Computed properties of Pd3Au3Sb2 (R-3m)

Pd3Au3Sb2 was modelled from Ni3Cu3Sn2 (R-3m; itself made from Ni3Sn by substitution) by replacing Ni by Pd, then replacing Cu by Au, then replacing Sn by Sb.

PBE: plane-wave DFT (VASP), gave the structure
MACE-MPA-0: machine-learned potential, relaxed for itself

Computing times, on virtual CPUs of a shared server
Method | k-points | One run
PBE (VASP) | 10×10×10 | 5.5 min on 1 CPU
MACE-MPA-0 | n/a | under 1 s on 1 CPU
One run is the wall time to compute the 8-atom cell from scratch, at fixed geometry with those k-points, plus any analysis of its bands, orbitals and charges, which differs between methods.

A machine-learned potential finds that this structure, once disturbed, distorts and gains at least 29 meV per atom. The density of states is a broadened average over interpolated bands, and can be 20% or more from the value at the Fermi level itself.

Trigonal, R-3m (No. 166, hexagonal axes), with a = 4.617 Å, c = 24.201 Å
Pd 3a (0, 0, 0), 6c (0, 0, 0.3807)
Au 3b (0, 0, 1/2), 6c (0, 0, 0.1250)
Sb 6c (0, 0, 0.2675)

Formation energy (eV/atom): PBE gives −0.188, MACE-MPA-0 gives −0.204
Volume per atom (Å³): PBE gives 18.62, MACE-MPA-0 gives 18.72
Density of states at E_F (states/eV per atom): PBE gives 0.36

It has no band gap in PBE.

At 0 K, MACE-MPA-0 finds almost no stiffness against one strain.